Relaxed structures: CoSi

The amount of W in CoSi was varied, by putting it in place of one Co atom in cells of 54, 32 and 16 atoms. In each cell the atoms and the lattice relaxed.

CoSi (Pm-3m), spin-polarized, relaxed in TM (VASP):
{"group": "Pm-3m", "cell": {"a": 2.757}, "sites": [["Co", "1a", 0, 0, 0], ["Si", "1b", 0.5, 0.5, 0.5]]}

W substituting for Co in CoSi (Pm-3m), 3.7% W, spin-polarized, relaxed in r2SCAN (our DFT code):
{"group": "Pm-3m", "cell": {"a": 8.327}, "sites": [["Co", "6e", 0, 0, 0.3398], ["Co", "8g", 0.3343, 0.3343, 0.3343], ["Co", "12i", 0, 0.3361, 0.3361], ["Si", "1b", 0.5, 0.5, 0.5], ["Si", "6f", 0.1671, 0.5, 0.5], ["Si", "8g", 0.1714, 0.1714, 0.1714], ["Si", "12j", 0.166, 0.166, 0.5], ["W", "1a", 0, 0, 0]]}

W substituting for Co in CoSi (Pm-3m), 3.7% W, spin-polarized, relaxed in PBEsol (our DFT code):
{"group": "Pm-3m", "cell": {"a": 8.294}, "sites": [["Co", "6e", 0, 0, 0.3408], ["Co", "8g", 0.334, 0.334, 0.334], ["Co", "12i", 0, 0.337, 0.337], ["Si", "1b", 0.5, 0.5, 0.5], ["Si", "6f", 0.1684, 0.5, 0.5], ["Si", "8g", 0.1727, 0.1727, 0.1727], ["Si", "12j", 0.1669, 0.1669, 0.5], ["W", "1a", 0, 0, 0]]}

W substituting for Co in CoSi (Pm-3m), 6.25% W, spin-polarized, relaxed in r2SCAN (our DFT code):
{"group": "Fm-3m", "cell": {"a": 11.132}, "sites": [["Co", "4b", 0, 0, 0.5], ["Co", "8c", 0.25, 0.25, 0.25], ["Co", "24d", 0, 0.25, 0.25], ["Co", "24e", 0, 0, 0.2555], ["Si", "32f", 0.1242, 0.1242, 0.3758], ["Si", "32f", 0.1282, 0.1282, 0.1282], ["W", "4a", 0, 0, 0]]}

W substituting for Co in CoSi (Pm-3m), 6.25% W, spin-polarized, relaxed in PBEsol (our DFT code):
{"group": "Fm-3m", "cell": {"a": 11.1}, "sites": [["Co", "4b", 0, 0, 0.5], ["Co", "8c", 0.25, 0.25, 0.25], ["Co", "24d", 0, 0.25, 0.25], ["Co", "24e", 0, 0, 0.255], ["Si", "32f", 0.1245, 0.1245, 0.3755], ["Si", "32f", 0.1289, 0.1289, 0.1289], ["W", "4a", 0, 0, 0]]}

W substituting for Co in CoSi (Pm-3m), 12.5% W, spin-polarized, relaxed in r2SCAN (our DFT code):
{"group": "Pm-3m", "cell": {"a": 5.605}, "sites": [["Co", "1b", 0.5, 0.5, 0.5], ["Co", "3c", 0, 0.5, 0.5], ["Co", "3d", 0, 0, 0.5], ["Si", "8g", 0.2547, 0.2547, 0.2547], ["W", "1a", 0, 0, 0]]}

W substituting for Co in CoSi (Pm-3m), 12.5% W, spin-polarized, relaxed in PBEsol (our DFT code):
{"group": "Pm-3m", "cell": {"a": 5.587}, "sites": [["Co", "1b", 0.5, 0.5, 0.5], ["Co", "3c", 0, 0.5, 0.5], ["Co", "3d", 0, 0, 0.5], ["Si", "8g", 0.256, 0.256, 0.256], ["W", "1a", 0, 0, 0]]}

W substituting for Co in CoSi (Pm-3m), 12.5% W, spin-polarized, relaxed in LDA (VASP) (doubtful):
{"group": "Pm-3m", "cell": {"a": 5.556}, "sites": [["Co", "1b", 0.5, 0.5, 0.5], ["Co", "3c", 0, 0.5, 0.5], ["Co", "3d", 0, 0, 0.5], ["Si", "8g", 0.2562, 0.2562, 0.2562], ["W", "1a", 0, 0, 0]]}

W substituting for Co in CoSi (Pm-3m), 12.5% W, spin-polarized, relaxed in TM (VASP):
{"group": "Pm-3m", "cell": {"a": 5.601}, "sites": [["Co", "1b", 0.5, 0.5, 0.5], ["Co", "3c", 0, 0.5, 0.5], ["Co", "3d", 0, 0, 0.5], ["Si", "8g", 0.2553, 0.2553, 0.2553], ["W", "1a", 0, 0, 0]]}

W substituting for Co in CoSi (Pm-3m), 12.5% W, spin-polarized, relaxed in r2SCAN+rVV10 (VASP):
{"group": "Pm-3m", "cell": {"a": 5.597}, "sites": [["Co", "1b", 0.5, 0.5, 0.5], ["Co", "3c", 0, 0.5, 0.5], ["Co", "3d", 0, 0, 0.5], ["Si", "8g", 0.2548, 0.2548, 0.2548], ["W", "1a", 0, 0, 0]]}

W substituting for Co in CoSi (Pm-3m), 12.5% W, spin-polarized, relaxed in HSE06 (our DFT code):
{"group": "Pm-3m", "cell": {"a": 5.604}, "sites": [["Co", "1b", 0.5, 0.5, 0.5], ["Co", "3c", 0, 0.5, 0.5], ["Co", "3d", 0, 0, 0.5], ["Si", "8g", 0.255, 0.255, 0.255], ["W", "1a", 0, 0, 0]]}
